Monoclinic NbOIBr2 from first principles

NbOIBr2 was modelled from NbOClBr2 (C2) by replacing Cl by I.

How was it computed?
Our DFT code relaxed the cell in r2SCAN+D3(BJ), with our DFT code's soft PAW datasets, plane waves to 500 eV, Gaussian smearing of 0.02 eV. A copy was also relaxed with the hybrid HSE06+D3(BJ) (our DFT code) and rVV10 (our DFT code).

Computing times, on virtual CPUs of a shared AMD EPYC server
Method | k-points | One run
r2SCAN+D3(BJ) (our DFT code) | 6×6×6 | 3.6 min on 1 CPU
rVV10 (our DFT code) | 6×6×6 | 2 min on 1 CPU
r2SCAN (VASP) | 6×6×6 | not given
TASK (GPAW) | 6×6×6 | not given
DD-r2SCANH (our DFT code) | 4×4×4 | 2.1 min on 4 CPUs
HSE06+D3(BJ) (our DFT code) | 4×4×4 | 2.1 min on 2 CPUs
PBEsol+DMFT (w2dynamics) | 10×10×10 | not given
One run is the wall time to compute the 10-atom cell from scratch, at fixed geometry with those k-points, plus any analysis of its bands, orbitals and charges, which differs between methods. One run of DD-r2SCANH (our DFT code) leaves out the run for its permittivity. Semilocal runs correct the energies, forces and stresses of HSE06+D3(BJ) (our DFT code) for a coarse k-mesh, and a single run's time leaves them out. DMFT's k-points and times are for primitive cells, which can have fewer atoms, and one run covers its bands and all the iterations of its loop.

Spin-orbit coupling is left out of the properties listed below, though the crystal holds I. The formation energy's elemental references include the Br2 molecule and the I2 molecule. HSE06+D3(BJ) (our DFT code): In tests on layered crystals, this functional made a layer's own lattice about 1% too small, and put the layers about 3% too close. The HSE06+D3(BJ) k-mesh is coarse, which can put its gap about 0.05 eV off.

Where are the atoms?
The crystal is monoclinic (C2). Its primitive cell in extended XYZ format, in Å:
10
Lattice="0 -3.8964 0 -7.0879 1.9482 0.28 -1.014 1.9482 -10.2207" pbc="T T T"
O -7.509 2.132 -8.115
O -0.593 -1.765 -1.825
I -3.076 0.205 -2.961
I -5.026 0.205 -6.98
Br -5.421 -1.709 -0.241
Br -2.681 2.187 -9.7
Br -1.726 -1.737 -6.22
Br -6.376 2.159 -3.721
Nb -7.482 0.025 -7.978
Nb -0.62 0.025 -1.962

What is known of its stability?
At 0 K, r2SCAN+D3(BJ) finds no imaginary vibration at the zone centre.

What does the calculation predict?
Property | r2SCAN+D3(BJ) | HSE06+D3(BJ) | rVV10
Band gap (eV) | 1.46 | 2.07 | 1.13
Formation energy (eV/atom) | −1.622 | −1.522 | −1.609
Volume per atom (Å³) | 28.34 | 26.99 | 28.07
Bulk modulus (GPa) | n/a | 19 | 20
Harmonic-mean electron mass (m_e) | 3.845 | 4.643 | 4.232

In r2SCAN+D3(BJ) the gap is nearly direct; the conduction edge is mainly Nb d. In VASP, rVV10 gives a harmonic-mean electron mass of 3.890 m_e (while in our DFT code it gives 4.232 m_e). Dynamical mean-field theory (PBEsol+DMFT in w2dynamics; U = 3.1 eV and J = 0.48 eV on Nb d; a static U of 3 eV on Br p and 3 eV on I p and 8 eV on O p) describes the paramagnet at 600 K. Such results depend on U and J, and a gap is typically 0.6 eV off. The paramagnet is an insulator, whose states are 8% Nb d just below the gap and 71% just above. It has a gap of about 1.4 eV and no large unscreened d moment.